Relaxed structures: K2MgC2O6

In K2MgC2O6, one Mg atom in 4 was replaced by Na or Ag. All runs used one cell of 44 atoms, in which the atoms and the lattice relaxed.

K2MgC2O6 (R-3m), relaxed in HISS:
{"group": "R-3m", "cell": {"a": 5.132, "c": 17.401}, "sites": [["C", "6c", 0, 0, 0.4033], ["K", "6c", 0, 0, 0.2102], ["Mg", "3a", 0, 0, 0], ["O", "18h", 0.0465, 0.5233, 0.2621]]}

Na substituting for Mg in K2MgC2O6 (R-3m), 1 in 4, spin-polarized, relaxed in r2SCAN:
{"group": "R-3m", "cell": {"a": 10.424, "c": 17.279}, "sites": [["C", "6c", 0, 0, 0.4052], ["C", "18h", 0.0081, 0.5041, 0.4069], ["K", "6c", 0, 0, 0.2062], ["K", "18h", 0.0004, 0.5002, 0.788], ["Mg", "9e", 0, 0.5, 0], ["Na", "3a", 0, 0, 0], ["O", "18h", 0.0714, 0.1428, 0.4065], ["O", "18h", 0.1009, 0.2018, 0.9174], ["O", "36i", 0.0195, 0.2536, 0.7371]]}

Na substituting for Mg in K2MgC2O6 (R-3m), 1 in 4, spin-polarized, relaxed in PBEsol:
{"group": "R-3m", "cell": {"a": 10.414, "c": 17.369}, "sites": [["C", "6c", 0, 0, 0.4053], ["C", "18h", 0.0079, 0.504, 0.4073], ["K", "6c", 0, 0, 0.2072], ["K", "18h", 0.0005, 0.5002, 0.7876], ["Mg", "9e", 0, 0.5, 0], ["Na", "3a", 0, 0, 0], ["O", "18h", 0.0717, 0.1433, 0.4066], ["O", "18h", 0.1006, 0.2011, 0.9162], ["O", "36i", 0.0191, 0.2536, 0.7371]]}

Na substituting for Mg in K2MgC2O6 (R-3m), 1 in 4, spin-polarized, relaxed in r2SCAN+D4:
{"group": "R-3m", "cell": {"a": 10.405, "c": 17.15}, "sites": [["C", "6c", 0, 0, 0.4055], ["C", "18h", 0.008, 0.504, 0.4071], ["K", "6c", 0, 0, 0.2063], ["K", "18h", 0.0005, 0.5003, 0.788], ["Mg", "9e", 0, 0.5, 0], ["Na", "3a", 0, 0, 0], ["O", "18h", 0.0715, 0.143, 0.4068], ["O", "18h", 0.1007, 0.2014, 0.9175], ["O", "36i", 0.0194, 0.2536, 0.7374]]}

Na substituting for Mg in K2MgC2O6 (R-3m), 1 in 4, spin-polarized, relaxed in HSE06:
{"group": "R-3m", "cell": {"a": 10.44, "c": 17.727}, "sites": [["C", "6c", 0, 0, 0.404], ["C", "18h", 0.009, 0.5045, 0.4059], ["K", "6c", 0, 0, 0.2066], ["K", "18h", 0.0006, 0.5003, 0.7872], ["Mg", "9e", 0, 0.5, 0], ["Na", "3a", 0, 0, 0], ["O", "18h", 0.0709, 0.1419, 0.4054], ["O", "18h", 0.1019, 0.2038, 0.9174], ["O", "36i", 0.02, 0.2533, 0.7356]]}

Na substituting for Mg in K2MgC2O6 (R-3m), 1 in 4, spin-polarized, relaxed in HISS:
{"group": "R-3m", "cell": {"a": 10.389, "c": 17.539}, "sites": [["C", "6c", 0, 0, 0.4042], ["C", "18h", 0.0088, 0.5044, 0.4065], ["K", "6c", 0, 0, 0.2059], ["K", "18h", 0.0001, 0.5001, 0.212], ["Mg", "9e", 0, 0.5, 0], ["Na", "3a", 0, 0, 0], ["O", "18h", 0.0709, 0.1418, 0.4055], ["O", "18h", 0.1018, 0.2037, 0.9171], ["O", "36i", 0.0203, 0.2537, 0.7362]]}

Ag substituting for Mg in K2MgC2O6 (R-3m), 1 in 4, spin-polarized, relaxed in r2SCAN:
{"group": "R-3m", "cell": {"a": 10.392, "c": 17.393}, "sites": [["Ag", "3a", 0, 0, 0], ["C", "6c", 0, 0, 0.4046], ["C", "18h", 0.0059, 0.5029, 0.4071], ["K", "6c", 0, 0, 0.2105], ["K", "18h", 0.0013, 0.5007, 0.2104], ["Mg", "9e", 0, 0.5, 0], ["O", "18h", 0.0716, 0.1433, 0.406], ["O", "18h", 0.099, 0.1981, 0.9138], ["O", "36i", 0.0209, 0.2572, 0.7363]]}

Ag substituting for Mg in K2MgC2O6 (R-3m), 1 in 4, spin-polarized, relaxed in PBEsol:
{"group": "R-3m", "cell": {"a": 10.386, "c": 17.469}, "sites": [["Ag", "3a", 0, 0, 0], ["C", "6c", 0, 0, 0.405], ["C", "18h", 0.0061, 0.503, 0.4075], ["K", "6c", 0, 0, 0.2103], ["K", "18h", 0.0007, 0.5004, 0.2115], ["Mg", "9e", 0, 0.5, 0], ["O", "18h", 0.0719, 0.1437, 0.4063], ["O", "18h", 0.0992, 0.1984, 0.9126], ["O", "36i", 0.0202, 0.2565, 0.7362]]}

Ag substituting for Mg in K2MgC2O6 (R-3m), 1 in 4, spin-polarized, relaxed in r2SCAN+D4:
{"group": "R-3m", "cell": {"a": 10.371, "c": 17.256}, "sites": [["Ag", "3a", 0, 0, 0], ["C", "6c", 0, 0, 0.4049], ["C", "18h", 0.0058, 0.5029, 0.4073], ["K", "6c", 0, 0, 0.2108], ["K", "18h", 0.0013, 0.5007, 0.2103], ["Mg", "9e", 0, 0.5, 0], ["O", "18h", 0.0718, 0.1435, 0.4062], ["O", "18h", 0.0989, 0.1978, 0.9134], ["O", "36i", 0.0208, 0.2572, 0.7365]]}
